Relaxed structures: CsLi2As

In CsLi2As, every Cs atom was replaced by K or Rb. Each began in the structure of CsLi2As, and the atoms and the lattice relaxed within its symmetry.

CsLi2As (R-3m), relaxed in LDA (GPAW):
{"group": "R-3m", "cell": {"a": 4.406, "c": 18.132}, "sites": [["As", "3b", 0, 0, 0.5], ["Cs", "3a", 0, 0, 0], ["Li", "6c", 0, 0, 0.1812]]}

CsLi2As (R-3m), relaxed in vdW-DF2 (VASP):
{"group": "R-3m", "cell": {"a": 4.556, "c": 19.396}, "sites": [["As", "3b", 0, 0, 0.5], ["Cs", "3a", 0, 0, 0], ["Li", "6c", 0, 0, 0.1786]]}

CsLi2As (R-3m), relaxed in MS2 (GPAW):
{"group": "R-3m", "cell": {"a": 4.478, "c": 18.806}, "sites": [["As", "3b", 0, 0, 0.5], ["Cs", "3a", 0, 0, 0], ["Li", "6c", 0, 0, 0.1794]]}

KLi2As (R-3m), relaxed in r2SCAN (VASP):
{"group": "R-3m", "cell": {"a": 4.417, "c": 16.703}, "sites": [["As", "3b", 0, 0, 0.5], ["K", "3a", 0, 0, 0], ["Li", "6c", 0, 0, 0.188]]}

KLi2As (R-3m), relaxed in vdW-DF2 (VASP):
{"group": "R-3m", "cell": {"a": 4.482, "c": 17.099}, "sites": [["As", "3b", 0, 0, 0.5], ["K", "3a", 0, 0, 0], ["Li", "6c", 0, 0, 0.1865]]}

KLi2As (R-3m), relaxed in MS2 (GPAW):
{"group": "R-3m", "cell": {"a": 4.414, "c": 16.674}, "sites": [["As", "3b", 0, 0, 0.5], ["K", "3a", 0, 0, 0], ["Li", "6c", 0, 0, 0.1877]]}

KLi2As (R-3m), relaxed in LDA (SIESTA):
{"group": "R-3m", "cell": {"a": 4.367, "c": 15.904}, "sites": [["As", "3b", 0, 0, 0.5], ["K", "3a", 0, 0, 0], ["Li", "6c", 0, 0, 0.1924]]}

RbLi2As (R-3m), relaxed in r2SCAN (VASP):
{"group": "R-3m", "cell": {"a": 4.451, "c": 17.742}, "sites": [["As", "3b", 0, 0, 0.5], ["Li", "6c", 0, 0, 0.1825], ["Rb", "3a", 0, 0, 0]]}

RbLi2As (R-3m), relaxed in LDA (GPAW):
{"group": "R-3m", "cell": {"a": 4.382, "c": 17.076}, "sites": [["As", "3b", 0, 0, 0.5], ["Li", "6c", 0, 0, 0.1851], ["Rb", "3a", 0, 0, 0]]}

RbLi2As (R-3m), relaxed in vdW-DF2 (VASP):
{"group": "R-3m", "cell": {"a": 4.52, "c": 18.163}, "sites": [["As", "3b", 0, 0, 0.5], ["Li", "6c", 0, 0, 0.1824], ["Rb", "3a", 0, 0, 0]]}

RbLi2As (R-3m), relaxed in MS2 (GPAW):
{"group": "R-3m", "cell": {"a": 4.452, "c": 17.742}, "sites": [["As", "3b", 0, 0, 0.5], ["Li", "6c", 0, 0, 0.183], ["Rb", "3a", 0, 0, 0]]}
